Relaxed structures: TiMoCo4

Shear strain was applied to TiMoCo4 between [0001] and [1-100]. The strain is the decrease of the right angle between them, in hundredths of a radian. Only the atoms relaxed in the strained cells.

TiMoCo4 (P-6m2), +1.2% shear strain between [0001] and [1-100], spin-polarized, relaxed in PBE (VASP):
{"group": "Cm", "cell": {"a": 8.157, "b": 4.71, "c": 7.595, "beta": 90.69}, "sites": [["Co", "2a", 0.004, 0.5, 0.0014], ["Co", "2a", 0.1642, 0, 0.4981], ["Co", "2a", 0.3333, 0, 0.2474], ["Co", "2a", 0.3334, 0, 0.7526], ["Co", "4b", 0.248, 0.2559, 0.9993], ["Co", "4b", 0.4179, 0.2537, 0.5009], ["Mo", "2a", 0.1666, 0.5, 0.3235], ["Mo", "2a", 0.1668, 0.5, 0.6765], ["Ti", "2a", 0.0008, 0, 0.8076], ["Ti", "2a", 0.4992, 0.5, 0.1924]]}

TiMoCo4 (P-6m2), +2.4% shear strain between [0001] and [1-100], spin-polarized, relaxed in PBE (VASP):
{"group": "Cm", "cell": {"a": 8.158, "b": 4.71, "c": 7.596, "beta": 91.38}, "sites": [["Co", "2a", 0.004, 0.5, 0.0024], ["Co", "2a", 0.1641, 0, 0.4961], ["Co", "2a", 0.333, 0, 0.7526], ["Co", "2a", 0.3337, 0, 0.2474], ["Co", "4b", 0.248, 0.2559, 0.9988], ["Co", "4b", 0.4179, 0.2537, 0.502], ["Mo", "2a", 0.1663, 0.5, 0.3235], ["Mo", "2a", 0.1673, 0.5, 0.6765], ["Ti", "2a", 0.0017, 0, 0.8076], ["Ti", "2a", 0.4982, 0.5, 0.1924]]}

TiMoCo4 (P-6m2), +3.6% shear strain between [0001] and [1-100], spin-polarized, relaxed in PBE (VASP):
{"group": "Cm", "cell": {"a": 8.158, "b": 4.71, "c": 7.596, "beta": 92.06}, "sites": [["Co", "2a", 0.004, 0.5, 0.0038], ["Co", "2a", 0.164, 0, 0.4941], ["Co", "2a", 0.3329, 0, 0.7526], ["Co", "2a", 0.3337, 0, 0.2474], ["Co", "4b", 0.248, 0.256, 0.9981], ["Co", "4b", 0.4179, 0.2537, 0.5029], ["Mo", "2a", 0.1661, 0.5, 0.3235], ["Mo", "2a", 0.1676, 0.5, 0.6764], ["Ti", "2a", 0.0025, 0, 0.8078], ["Ti", "2a", 0.4973, 0.5, 0.1923]]}
